Relaxed structures: CIN

Hydrostatic pressure was applied to CIN. The atoms and the lattice relaxed at each pressure.

CIN (R3m), relaxed in HSE06+D3 (VASP):
{"group": "R3m", "cell": {"a": 7.069, "c": 5.861}, "sites": [["C", "3a", 0, 0, 0.0003], ["I", "3a", 0, 0, 0.3419], ["N", "3a", 0, 0, 0.8029]]}

CIN (R3m), relaxed in rVV10 (our DFT code):
{"group": "R3m", "cell": {"a": 6.624, "c": 5.879}, "sites": [["C", "3a", 0, 0, 0.999], ["I", "3a", 0, 0, 0.3457], ["N", "3a", 0, 0, 0.8004]]}

CIN (R3m), relaxed in r2SCAN+D3(BJ) (our DFT code):
{"group": "R3m", "cell": {"a": 6.726, "c": 5.893}, "sites": [["C", "3a", 0, 0, 0.0005], ["I", "3a", 0, 0, 0.3406], ["N", "3a", 0, 0, 0.804]]}

CIN (R3m), relaxed in LDA (VASP):
{"group": "R3m", "cell": {"a": 6.428, "c": 5.707}, "sites": [["C", "3a", 0, 0, 0.9987], ["I", "3a", 0, 0, 0.3519], ["N", "3a", 0, 0, 0.7946]]}

CIN (R3m), relaxed in r2SCAN+D3(BJ)-ATM+SOC (our DFT code):
{"group": "R3m", "cell": {"a": 6.754, "c": 5.901}, "sites": [["C", "3a", 0, 0, 0.0003], ["I", "3a", 0, 0, 0.3408], ["N", "3a", 0, 0, 0.804]]}

CIN (R3m), at 1 GPa, relaxed in HSE06+D3 (VASP):
{"group": "R3m", "cell": {"a": 6.635, "c": 5.814}, "sites": [["C", "3a", 0, 0, 0], ["I", "3a", 0, 0, 0.344], ["N", "3a", 0, 0, 0.8011]]}

CIN (R3m), at 1 GPa, relaxed in rVV10 (our DFT code):
{"group": "R3m", "cell": {"a": 6.394, "c": 5.849}, "sites": [["C", "3a", 0, 0, 0.9989], ["I", "3a", 0, 0, 0.3469], ["N", "3a", 0, 0, 0.7993]]}

CIN (R3m), at 1 GPa, relaxed in r2SCAN+D3(BJ) (our DFT code):
{"group": "R3m", "cell": {"a": 6.436, "c": 5.849}, "sites": [["C", "3a", 0, 0, 0.0002], ["I", "3a", 0, 0, 0.3425], ["N", "3a", 0, 0, 0.8023]]}

CIN (R3m), at 1 GPa, relaxed in LDA (VASP):
{"group": "R3m", "cell": {"a": 6.205, "c": 5.685}, "sites": [["C", "3a", 0, 0, 0.9986], ["I", "3a", 0, 0, 0.3527], ["N", "3a", 0, 0, 0.7938]]}

CIN (R3m), at 1 GPa, relaxed in r2SCAN+D3(BJ)-ATM+SOC (our DFT code):
{"group": "R3m", "cell": {"a": 6.454, "c": 5.857}, "sites": [["C", "3a", 0, 0, 0], ["I", "3a", 0, 0, 0.3427], ["N", "3a", 0, 0, 0.8024]]}

CIN (R3m), at 2 GPa, relaxed in HSE06+D3 (VASP):
{"group": "R3m", "cell": {"a": 6.408, "c": 5.78}, "sites": [["C", "3a", 0, 0, 0.9999], ["I", "3a", 0, 0, 0.3455], ["N", "3a", 0, 0, 0.7998]]}

CIN (R3m), at 2 GPa, relaxed in rVV10 (our DFT code):
{"group": "R3m", "cell": {"a": 6.245, "c": 5.823}, "sites": [["C", "3a", 0, 0, 0.9988], ["I", "3a", 0, 0, 0.3479], ["N", "3a", 0, 0, 0.7985]]}

CIN (R3m), at 2 GPa, relaxed in r2SCAN+D3(BJ) (our DFT code):
{"group": "R3m", "cell": {"a": 6.266, "c": 5.815}, "sites": [["C", "3a", 0, 0, 0.0001], ["I", "3a", 0, 0, 0.344], ["N", "3a", 0, 0, 0.801]]}

CIN (R3m), at 2 GPa, relaxed in LDA (VASP):
{"group": "R3m", "cell": {"a": 6.064, "c": 5.668}, "sites": [["C", "3a", 0, 0, 0.9986], ["I", "3a", 0, 0, 0.3533], ["N", "3a", 0, 0, 0.7932]]}

CIN (R3m), at 2 GPa, relaxed in r2SCAN+D3(BJ)-ATM+SOC (our DFT code):
{"group": "R3m", "cell": {"a": 6.279, "c": 5.823}, "sites": [["C", "3a", 0, 0, 0.9998], ["I", "3a", 0, 0, 0.3442], ["N", "3a", 0, 0, 0.8011]]}

CIN (R3m), at 4 GPa, relaxed in HSE06+D3 (VASP):
{"group": "R3m", "cell": {"a": 6.131, "c": 5.729}, "sites": [["C", "3a", 0, 0, 0.9996], ["I", "3a", 0, 0, 0.3477], ["N", "3a", 0, 0, 0.7978]]}

CIN (R3m), at 4 GPa, relaxed in rVV10 (our DFT code):
{"group": "R3m", "cell": {"a": 6.042, "c": 5.782}, "sites": [["C", "3a", 0, 0, 0.9987], ["I", "3a", 0, 0, 0.3494], ["N", "3a", 0, 0, 0.797]]}

CIN (R3m), at 4 GPa, relaxed in r2SCAN+D3(BJ) (our DFT code):
{"group": "R3m", "cell": {"a": 6.044, "c": 5.762}, "sites": [["C", "3a", 0, 0, 0.9998], ["I", "3a", 0, 0, 0.3463], ["N", "3a", 0, 0, 0.799]]}

CIN (R3m), at 4 GPa, relaxed in LDA (VASP):
{"group": "R3m", "cell": {"a": 5.871, "c": 5.637}, "sites": [["C", "3a", 0, 0, 0.9986], ["I", "3a", 0, 0, 0.3544], ["N", "3a", 0, 0, 0.7921]]}

CIN (R3m), at 4 GPa, relaxed in r2SCAN+D3(BJ)-ATM+SOC (our DFT code):
{"group": "R3m", "cell": {"a": 6.055, "c": 5.77}, "sites": [["C", "3a", 0, 0, 0.9996], ["I", "3a", 0, 0, 0.3465], ["N", "3a", 0, 0, 0.7991]]}
